Relaxed structures: TiPSe

Films of TiPSe were cut with (001) or (100) faces. Each has the bulk's composition, and bare surfaces. Indices refer to the conventional cell of the ordered crystal (Immm). The in-plane lattice was held at the bulk's, and all atoms relaxed.

The (001) surface of TiPSe (Immm), 12.0 Å film, relaxed in r2SCAN:
12
Lattice="4.8514 0 0 0 3.4013 0 0 0 23.9992" pbc="T T F"
Se 2.426 0 6.383
Ti 0 0 7.541
P 1.26 1.701 8.96
P 3.591 1.701 8.96
Ti 0 0 10.463
Se 2.426 0 11.519
Se 0 1.701 12.48
Ti 2.426 1.701 13.536
P 1.165 0 15.039
P 3.686 0 15.039
Ti 2.426 1.701 16.458
Se 0 1.701 17.616

The (001) surface of TiPSe (Immm), 12.0 Å film, relaxed in PBEsol:
12
Lattice="4.8173 0 0 0 3.3406 0 0 0 23.9992" pbc="T T F"
Se 2.409 0 6.516
Ti 0 0 7.584
P 1.254 1.67 9.002
P 3.563 1.67 9.002
Ti 0 0 10.475
Se 2.409 0 11.497
Se 0 1.67 12.502
Ti 2.409 1.67 13.524
P 1.155 0 14.997
P 3.663 0 14.997
Ti 2.409 1.67 16.415
Se 0 1.67 17.483

The (100) surface of TiPSe (Immm), 10.0 Å film, relaxed in r2SCAN:
36
Lattice="12.1085 0 0 0 4.8514 0 0 0 21.3508" pbc="T T F"
Se 2.183 0 5.923
Se 9.925 0 5.923
P 6.054 1.045 6.551
P 6.054 3.807 6.551
Ti 1.567 2.426 6.687
Ti 10.542 2.426 6.687
Ti 4.374 0 8.043
Ti 7.734 0 8.043
Se 3.457 2.426 8.133
Se 8.652 2.426 8.133
P 0 1.166 8.168
P 0 3.686 8.168
P 6.054 1.233 9.625
P 6.054 3.618 9.625
Se 2.49 0 9.87
Se 9.619 0 9.87
Ti 1.465 2.426 9.884
Ti 10.643 2.426 9.884
Ti 4.589 0 11.467
Ti 7.52 0 11.467
Se 3.565 2.426 11.481
Se 8.544 2.426 11.481
P 0 1.193 11.726
P 0 3.659 11.726
Se 2.598 0 13.218
Se 9.511 0 13.218
P 6.054 1.26 13.183
P 6.054 3.591 13.183
Ti 1.68 2.426 13.308
Ti 10.428 2.426 13.308
Ti 4.487 0 14.664
Ti 7.621 0 14.664
P 0 1.381 14.8
P 0 3.47 14.8
Se 3.871 2.426 15.428
Se 8.237 2.426 15.428

The (100) surface of TiPSe (Immm), 10.0 Å film, relaxed in PBEsol:
36
Lattice="11.9611 0 0 0 4.8173 0 0 0 21.3508" pbc="T T F"
Se 2.171 0 6.054
Se 9.79 0 6.054
P 5.981 1.081 6.612
P 5.981 3.736 6.612
Ti 1.552 2.409 6.758
Ti 10.409 2.409 6.758
Ti 4.328 0 8.082
Ti 7.633 0 8.082
P 0 1.155 8.217
Se 3.44 2.409 8.199
Se 8.521 2.409 8.199
P 0 3.662 8.217
P 5.981 1.235 9.652
P 5.981 3.583 9.652
Se 2.444 0 9.892
Se 9.517 0 9.892
Ti 1.445 2.409 9.911
Ti 10.516 2.409 9.911
Ti 4.536 0 11.44
Ti 7.426 0 11.44
Se 3.537 2.409 11.459
Se 8.424 2.409 11.459
P 0 1.174 11.699
P 0 3.643 11.699
P 5.981 1.253 13.134
P 5.981 3.564 13.134
Se 2.541 0 13.152
Se 9.421 0 13.152
Ti 1.652 2.409 13.268
Ti 10.309 2.409 13.268
Ti 4.428 0 14.593
Ti 7.533 0 14.593
P 0 1.328 14.739
P 0 3.49 14.739
Se 3.81 2.409 15.296
Se 8.151 2.409 15.296
